Relaxed structures: CuInO2

In CuInO2, one In atom in 7 was replaced by Sc or Cd. All runs used one cell of 28 atoms, in which the atoms and the lattice relaxed.

Sc substituting for In in CuInO2 (R-3m), 1 in 7, relaxed in PBEsol (VASP):
{"group": "R-3", "cell": {"a": 8.726, "c": 17.265}, "sites": [["Cu", "3a", 0, 0, 0], ["Cu", "18f", 0.0466, 0.8117, 0.6659], ["In", "18f", 0.0485, 0.8094, 0.1666], ["O", "6c", 0, 0, 0.1054], ["O", "18f", 0.0461, 0.8144, 0.5605], ["O", "18f", 0.0479, 0.8096, 0.7718], ["Sc", "3b", 0, 0, 0.5]]}

Cd substituting for In in CuInO2 (R-3m), 1 in 7, relaxed in PBEsol (VASP):
{"group": "R-3", "cell": {"a": 8.769, "c": 17.368}, "sites": [["Cd", "3b", 0, 0, 0.5], ["Cu", "3a", 0, 0, 0], ["Cu", "18f", 0.0528, 0.8026, 0.6668], ["In", "18f", 0.0475, 0.8091, 0.1672], ["O", "6c", 0, 0, 0.1054], ["O", "18f", 0.0477, 0.8098, 0.7712], ["O", "18f", 0.0514, 0.7993, 0.5629]]}
